Relaxed structures: ScN

Films of ScN with (110) faces were cut to different thicknesses. Each has the bulk's composition, and bare surfaces. The in-plane lattice was held at the bulk's, and all atoms relaxed.

The (110) surface of ScN (Fm-3m), 12.7 Å film, relaxed in PBEsol (VASP):
16
Lattice="3.1626 0 0 0 4.4726 0 0 0 24.0691" pbc="T T F"
N 1.581 0 6.61
Sc 1.581 2.236 6.62
Sc 0 0 7.996
N 0 2.236 7.988
N 1.581 0 9.714
Sc 1.581 2.236 9.708
Sc 0 0 11.21
N 0 2.236 11.199
N 1.581 0 12.87
Sc 1.581 2.236 12.859
Sc 0 0 14.361
N 0 2.236 14.355
N 1.581 0 16.081
Sc 1.581 2.236 16.073
Sc 0 0 17.449
N 0 2.236 17.459

The (110) surface of ScN (Fm-3m), 15.8 Å film, relaxed in PBEsol (VASP):
20
Lattice="3.1626 0 0 0 4.4726 0 0 0 27.2316" pbc="T T F"
N 1.581 0 6.607
Sc 1.581 2.236 6.619
Sc 0 0 8
N 0 2.236 7.991
N 1.581 0 9.707
Sc 1.581 2.236 9.705
Sc 0 0 11.218
N 0 2.236 11.207
Sc 1.581 2.236 12.846
N 1.581 0 12.853
Sc 0 0 14.386
N 0 2.236 14.378
N 1.581 0 16.025
Sc 1.581 2.236 16.013
Sc 0 0 17.527
N 0 2.236 17.524
N 1.581 0 19.241
Sc 1.581 2.236 19.232
Sc 0 0 20.612
N 0 2.236 20.625
